Relaxed structures: SnSi5C4Ge2

In SnSi5C4Ge2, every Sn atom was replaced by Nb, Ta or Pb. Each began in the structure of SnSi5C4Ge2, and the atoms and the lattice relaxed within its symmetry.

SnSi5C4Ge2 (P3m1), relaxed in r2SCAN (our DFT code):
{"group": "P3m1", "cell": {"a": 3.402, "c": 17.209}, "sites": [["C", "1b", "1/3", "2/3", 0.1903], ["C", "1b", "1/3", "2/3", 0.6753], ["C", "1c", "2/3", "1/3", 0.3312], ["C", "1c", "2/3", "1/3", 0.8179], ["Ge", "1a", 0, 0, 0.5057], ["Ge", "1a", 0, 0, 0.9916], ["Si", "1a", 0, 0, 0.643], ["Si", "1b", "1/3", "2/3", 0.298], ["Si", "1b", "1/3", "2/3", 0.7853], ["Si", "1c", "2/3", "1/3", 0.4414], ["Si", "1c", "2/3", "1/3", 0.928], ["Sn", "1a", 0, 0, 0.1425]]}

SnSi5C4Ge2 (P3m1), relaxed in PBEsol (our DFT code):
{"group": "P3m1", "cell": {"a": 3.342, "c": 17.471}, "sites": [["C", "1b", "1/3", "2/3", 0.192], ["C", "1b", "1/3", "2/3", 0.6755], ["C", "1c", "2/3", "1/3", 0.3304], ["C", "1c", "2/3", "1/3", 0.8157], ["Ge", "1a", 0, 0, 0.5087], ["Ge", "1a", 0, 0, 0.9941], ["Si", "1a", 0, 0, 0.6455], ["Si", "1b", "1/3", "2/3", 0.298], ["Si", "1b", "1/3", "2/3", 0.7844], ["Si", "1c", "2/3", "1/3", 0.4383], ["Si", "1c", "2/3", "1/3", 0.9236], ["Sn", "1a", 0, 0, 0.1436]]}

SnSi5C4Ge2 (P3m1), relaxed in r2SCAN-L (VASP):
{"group": "P3m1", "cell": {"a": 3.409, "c": 17.222}, "sites": [["C", "1b", "1/3", "2/3", 0.1907], ["C", "1b", "1/3", "2/3", 0.6754], ["C", "1c", "2/3", "1/3", 0.3317], ["C", "1c", "2/3", "1/3", 0.8176], ["Ge", "1a", 0, 0, 0.5056], ["Ge", "1a", 0, 0, 0.9909], ["Si", "1a", 0, 0, 0.6429], ["Si", "1b", "1/3", "2/3", 0.2983], ["Si", "1b", "1/3", "2/3", 0.7851], ["Si", "1c", "2/3", "1/3", 0.4418], ["Si", "1c", "2/3", "1/3", 0.9276], ["Sn", "1a", 0, 0, 0.1425]]}

SnSi5C4Ge2 (P3m1), relaxed in HSE06 (our DFT code):
{"group": "P3m1", "cell": {"a": 3.39, "c": 17.214}, "sites": [["C", "1b", "1/3", "2/3", 0.1903], ["C", "1b", "1/3", "2/3", 0.6754], ["C", "1c", "2/3", "1/3", 0.3309], ["C", "1c", "2/3", "1/3", 0.8175], ["Ge", "1a", 0, 0, 0.5059], ["Ge", "1a", 0, 0, 0.9921], ["Si", "1a", 0, 0, 0.6434], ["Si", "1b", "1/3", "2/3", 0.2981], ["Si", "1b", "1/3", "2/3", 0.7852], ["Si", "1c", "2/3", "1/3", 0.4409], ["Si", "1c", "2/3", "1/3", 0.9272], ["Sn", "1a", 0, 0, 0.1431]]}

SnSi5C4Ge2 (P3m1), relaxed in HSEsol (our DFT code):
{"group": "P3m1", "cell": {"a": 3.371, "c": 17.131}, "sites": [["C", "1b", "1/3", "2/3", 0.19], ["C", "1b", "1/3", "2/3", 0.6753], ["C", "1c", "2/3", "1/3", 0.3307], ["C", "1c", "2/3", "1/3", 0.8175], ["Ge", "1a", 0, 0, 0.5061], ["Ge", "1a", 0, 0, 0.9925], ["Si", "1a", 0, 0, 0.6434], ["Si", "1b", "1/3", "2/3", 0.298], ["Si", "1b", "1/3", "2/3", 0.7853], ["Si", "1c", "2/3", "1/3", 0.4408], ["Si", "1c", "2/3", "1/3", 0.9274], ["Sn", "1a", 0, 0, 0.1429]]}

NbSi5C4Ge2 (P3m1), unstable to distortion according to a learned potential, relaxed in PBEsol (our DFT code):
{"group": "P3m1", "cell": {"a": 3.209, "c": 18.086}, "sites": [["C", "1b", "1/3", "2/3", 0.1973], ["C", "1b", "1/3", "2/3", 0.6741], ["C", "1c", "2/3", "1/3", 0.334], ["C", "1c", "2/3", "1/3", 0.8113], ["Ge", "1a", 0, 0, 0.0022], ["Ge", "1a", 0, 0, 0.5112], ["Nb", "1a", 0, 0, 0.1447], ["Si", "1a", 0, 0, 0.6434], ["Si", "1b", "1/3", "2/3", 0.2992], ["Si", "1b", "1/3", "2/3", 0.7799], ["Si", "1c", "2/3", "1/3", 0.4365], ["Si", "1c", "2/3", "1/3", 0.9161]]}

NbSi5C4Ge2 (P3m1), unstable to distortion according to a learned potential, relaxed in r2SCAN-L (VASP):
{"group": "P3m1", "cell": {"a": 3.267, "c": 17.85}, "sites": [["C", "1b", "1/3", "2/3", 0.196], ["C", "1b", "1/3", "2/3", 0.6738], ["C", "1c", "2/3", "1/3", 0.3347], ["C", "1c", "2/3", "1/3", 0.8124], ["Ge", "1a", 0, 0, 0.5092], ["Ge", "1a", 0, 0, 0.9987], ["Nb", "1a", 0, 0, 0.1444], ["Si", "1a", 0, 0, 0.6424], ["Si", "1b", "1/3", "2/3", 0.2994], ["Si", "1b", "1/3", "2/3", 0.7809], ["Si", "1c", "2/3", "1/3", 0.439], ["Si", "1c", "2/3", "1/3", 0.9191]]}

NbSi5C4Ge2 (P3m1), unstable to distortion according to a learned potential, relaxed in HSE06 (our DFT code):
{"group": "P3m1", "cell": {"a": 3.237, "c": 17.906}, "sites": [["C", "1b", "1/3", "2/3", 0.196], ["C", "1b", "1/3", "2/3", 0.6742], ["C", "1c", "2/3", "1/3", 0.3341], ["C", "1c", "2/3", "1/3", 0.8122], ["Ge", "1a", 0, 0, 0.0001], ["Ge", "1a", 0, 0, 0.51], ["Nb", "1a", 0, 0, 0.1444], ["Si", "1a", 0, 0, 0.6433], ["Si", "1b", "1/3", "2/3", 0.2988], ["Si", "1b", "1/3", "2/3", 0.7812], ["Si", "1c", "2/3", "1/3", 0.4374], ["Si", "1c", "2/3", "1/3", 0.9183]]}

NbSi5C4Ge2 (P3m1), unstable to distortion according to a learned potential, relaxed in HSEsol (our DFT code):
{"group": "P3m1", "cell": {"a": 3.217, "c": 17.85}, "sites": [["C", "1b", "1/3", "2/3", 0.1961], ["C", "1b", "1/3", "2/3", 0.674], ["C", "1c", "2/3", "1/3", 0.3342], ["C", "1c", "2/3", "1/3", 0.8121], ["Ge", "1a", 0, 0, 0.0005], ["Ge", "1a", 0, 0, 0.5102], ["Nb", "1a", 0, 0, 0.1443], ["Si", "1a", 0, 0, 0.6431], ["Si", "1b", "1/3", "2/3", 0.2989], ["Si", "1b", "1/3", "2/3", 0.7809], ["Si", "1c", "2/3", "1/3", 0.4375], ["Si", "1c", "2/3", "1/3", 0.918]]}

TaSi5C4Ge2 (P3m1), unstable to distortion according to a learned potential, relaxed in r2SCAN (our DFT code):
{"group": "P3m1", "cell": {"a": 3.26, "c": 17.803}, "sites": [["C", "1b", "1/3", "2/3", 0.1951], ["C", "1b", "1/3", "2/3", 0.674], ["C", "1c", "2/3", "1/3", 0.3341], ["C", "1c", "2/3", "1/3", 0.8131], ["Ge", "1a", 0, 0, 0.5091], ["Ge", "1a", 0, 0, 0.9992], ["Si", "1a", 0, 0, 0.6425], ["Si", "1b", "1/3", "2/3", 0.299], ["Si", "1b", "1/3", "2/3", 0.7815], ["Si", "1c", "2/3", "1/3", 0.4386], ["Si", "1c", "2/3", "1/3", 0.9199], ["Ta", "1a", 0, 0, 0.1439]]}

TaSi5C4Ge2 (P3m1), unstable to distortion according to a learned potential, relaxed in PBEsol (our DFT code):
{"group": "P3m1", "cell": {"a": 3.21, "c": 18.053}, "sites": [["C", "1b", "1/3", "2/3", 0.1969], ["C", "1b", "1/3", "2/3", 0.6742], ["C", "1c", "2/3", "1/3", 0.3337], ["C", "1c", "2/3", "1/3", 0.8116], ["Ge", "1a", 0, 0, 0.0022], ["Ge", "1a", 0, 0, 0.5111], ["Si", "1a", 0, 0, 0.6434], ["Si", "1b", "1/3", "2/3", 0.2992], ["Si", "1b", "1/3", "2/3", 0.7802], ["Si", "1c", "2/3", "1/3", 0.4366], ["Si", "1c", "2/3", "1/3", 0.9166], ["Ta", "1a", 0, 0, 0.1443]]}

TaSi5C4Ge2 (P3m1), unstable to distortion according to a learned potential, relaxed in r2SCAN-L (VASP):
{"group": "P3m1", "cell": {"a": 3.267, "c": 17.815}, "sites": [["C", "1b", "1/3", "2/3", 0.1954], ["C", "1b", "1/3", "2/3", 0.6741], ["C", "1c", "2/3", "1/3", 0.3343], ["C", "1c", "2/3", "1/3", 0.8129], ["Ge", "1a", 0, 0, 0.5092], ["Ge", "1a", 0, 0, 0.9985], ["Si", "1a", 0, 0, 0.6426], ["Si", "1b", "1/3", "2/3", 0.2992], ["Si", "1b", "1/3", "2/3", 0.7814], ["Si", "1c", "2/3", "1/3", 0.4389], ["Si", "1c", "2/3", "1/3", 0.9198], ["Ta", "1a", 0, 0, 0.1437]]}

TaSi5C4Ge2 (P3m1), unstable to distortion according to a learned potential, relaxed in HSE06 (our DFT code):
{"group": "P3m1", "cell": {"a": 3.24, "c": 17.87}, "sites": [["C", "1b", "1/3", "2/3", 0.1954], ["C", "1b", "1/3", "2/3", 0.6745], ["C", "1c", "2/3", "1/3", 0.3337], ["C", "1c", "2/3", "1/3", 0.8128], ["Ge", "1a", 0, 0, 0.51], ["Ge", "1a", 0, 0, 0.9997], ["Si", "1a", 0, 0, 0.6436], ["Si", "1b", "1/3", "2/3", 0.2986], ["Si", "1b", "1/3", "2/3", 0.7817], ["Si", "1c", "2/3", "1/3", 0.4373], ["Si", "1c", "2/3", "1/3", 0.919], ["Ta", "1a", 0, 0, 0.1437]]}

TaSi5C4Ge2 (P3m1), unstable to distortion according to a learned potential, relaxed in HSEsol (our DFT code):
{"group": "P3m1", "cell": {"a": 3.221, "c": 17.813}, "sites": [["C", "1b", "1/3", "2/3", 0.1955], ["C", "1b", "1/3", "2/3", 0.6743], ["C", "1c", "2/3", "1/3", 0.3338], ["C", "1c", "2/3", "1/3", 0.8126], ["Ge", "1a", 0, 0, 0.0001], ["Ge", "1a", 0, 0, 0.5102], ["Si", "1a", 0, 0, 0.6434], ["Si", "1b", "1/3", "2/3", 0.2987], ["Si", "1b", "1/3", "2/3", 0.7815], ["Si", "1c", "2/3", "1/3", 0.4374], ["Si", "1c", "2/3", "1/3", 0.9188], ["Ta", "1a", 0, 0, 0.1437]]}

PbSi5C4Ge2 (P3m1), relaxed in r2SCAN (our DFT code):
{"group": "P3m1", "cell": {"a": 3.435, "c": 17.337}, "sites": [["C", "1b", "1/3", "2/3", 0.1953], ["C", "1b", "1/3", "2/3", 0.6745], ["C", "1c", "2/3", "1/3", 0.3344], ["C", "1c", "2/3", "1/3", 0.8158], ["Ge", "1a", 0, 0, 0.5063], ["Ge", "1a", 0, 0, 0.9869], ["Pb", "1a", 0, 0, 0.1409], ["Si", "1a", 0, 0, 0.6425], ["Si", "1b", "1/3", "2/3", 0.3012], ["Si", "1b", "1/3", "2/3", 0.7834], ["Si", "1c", "2/3", "1/3", 0.4438], ["Si", "1c", "2/3", "1/3", 0.925]]}

PbSi5C4Ge2 (P3m1), relaxed in PBEsol (our DFT code):
{"group": "P3m1", "cell": {"a": 3.371, "c": 17.682}, "sites": [["C", "1b", "1/3", "2/3", 0.1987], ["C", "1b", "1/3", "2/3", 0.6743], ["C", "1c", "2/3", "1/3", 0.3348], ["C", "1c", "2/3", "1/3", 0.8125], ["Ge", "1a", 0, 0, 0.5095], ["Ge", "1a", 0, 0, 0.9884], ["Pb", "1a", 0, 0, 0.1429], ["Si", "1a", 0, 0, 0.6444], ["Si", "1b", "1/3", "2/3", 0.302], ["Si", "1b", "1/3", "2/3", 0.7819], ["Si", "1c", "2/3", "1/3", 0.4412], ["Si", "1c", "2/3", "1/3", 0.9194]]}

PbSi5C4Ge2 (P3m1), relaxed in r2SCAN-L (VASP):
{"group": "P3m1", "cell": {"a": 3.441, "c": 17.376}, "sites": [["C", "1b", "1/3", "2/3", 0.1962], ["C", "1b", "1/3", "2/3", 0.6745], ["C", "1c", "2/3", "1/3", 0.3349], ["C", "1c", "2/3", "1/3", 0.8154], ["Ge", "1a", 0, 0, 0.506], ["Ge", "1a", 0, 0, 0.9862], ["Pb", "1a", 0, 0, 0.1412], ["Si", "1a", 0, 0, 0.6422], ["Si", "1b", "1/3", "2/3", 0.3017], ["Si", "1b", "1/3", "2/3", 0.7831], ["Si", "1c", "2/3", "1/3", 0.4439], ["Si", "1c", "2/3", "1/3", 0.9245]]}

PbSi5C4Ge2 (P3m1), relaxed in HSE06 (our DFT code):
{"group": "P3m1", "cell": {"a": 3.424, "c": 17.297}, "sites": [["C", "1b", "1/3", "2/3", 0.1943], ["C", "1b", "1/3", "2/3", 0.675], ["C", "1c", "2/3", "1/3", 0.3334], ["C", "1c", "2/3", "1/3", 0.8161], ["Ge", "1a", 0, 0, 0.5064], ["Ge", "1a", 0, 0, 0.9877], ["Pb", "1a", 0, 0, 0.1411], ["Si", "1a", 0, 0, 0.6433], ["Si", "1b", "1/3", "2/3", 0.3005], ["Si", "1b", "1/3", "2/3", 0.7841], ["Si", "1c", "2/3", "1/3", 0.4428], ["Si", "1c", "2/3", "1/3", 0.9254]]}

PbSi5C4Ge2 (P3m1), relaxed in HSEsol (our DFT code):
{"group": "P3m1", "cell": {"a": 3.4, "c": 17.226}, "sites": [["C", "1b", "1/3", "2/3", 0.1941], ["C", "1b", "1/3", "2/3", 0.6748], ["C", "1c", "2/3", "1/3", 0.3332], ["C", "1c", "2/3", "1/3", 0.8159], ["Ge", "1a", 0, 0, 0.5067], ["Ge", "1a", 0, 0, 0.9884], ["Pb", "1a", 0, 0, 0.1411], ["Si", "1a", 0, 0, 0.6434], ["Si", "1b", "1/3", "2/3", 0.3006], ["Si", "1b", "1/3", "2/3", 0.784], ["Si", "1c", "2/3", "1/3", 0.4427], ["Si", "1c", "2/3", "1/3", 0.9251]]}
